Computed properties of LiYTe2 (P-3m1)

The starting structure is a calculated one from the Alexandria database (agm002219441).

We optimised the atoms and lattice with plane-wave r2SCAN in VASP, keeping the symmetry. We then ran the hybrid HSE06 (VASP) on the result. For comparison we relaxed it with PBEsol (VASP).

Computing times, on virtual CPUs of a shared AMD EPYC server
Method | k-points | One run
r2SCAN (VASP) | 8×8×4 | not given
PBEsol (VASP) | 8×8×4 | not given
rSCAN (GPAW) | 8×8×4 | 93 s on 4 CPUs
SCAN+rVV10 (VASP) | 8×8×4 | not given
HSE06 (VASP) | 4×4×2 | not given
One run is the wall time to compute the 4-atom cell from scratch, at fixed geometry with those k-points, plus any analysis of its bands, orbitals and charges, which differs between methods.

Spin-orbit coupling is left out of the properties listed below, though the crystal holds Te. For the thermal conductivity, force constants were fitted to randomly displaced supercells, with k-meshes of their own, for the phonons' Boltzmann equation with three-phonon, four-phonon and isotope scattering. The crystal is perfect, ordered and at its 0 K volume, and conduction and scattering by electrons are left out. With r2SCAN or PBEsol, half of about 90 measured crystals came within a fifth and nine in ten within a factor of 2, not counting the softest and most anharmonic, for which no value is given. Heat that tunnels between modes is added, by Wigner's formula. Where no program gave Born charges under r2SCAN, PBEsol's were used, which in eleven tests changed a value by up to 4%. Where vibrations are sensitive to thermal motion, as here, PBEsol has typically come out a sixth too low. A learned potential lacks long-range dipole forces, and is typically 10 to 25% from DFT.

Trigonal, P-3m1 (No. 164), with a = 4.305 Å, c = 7.160 Å
Li 1a (0, 0, 0)
Y 1b (0, 0, 1/2)
Te 2d (1/3, 2/3, 0.245)

Property | r2SCAN | HSE06 | PBEsol
Band gap (eV) | 1.29 | 1.61 | 0.71
Formation energy (eV/atom) | −1.556 | n/a | −1.318
Volume per atom (Å³) | 28.73 | n/a | 27.28
Mean lattice thermal conductivity at 300 K (W/(m K)) | 1.60 | n/a | 2.64

In r2SCAN the gap is indirect; the valence edge is mainly Te p; the conduction edge is mainly Y d.

At 0 K, PBEsol finds no imaginary vibration at the zone centre.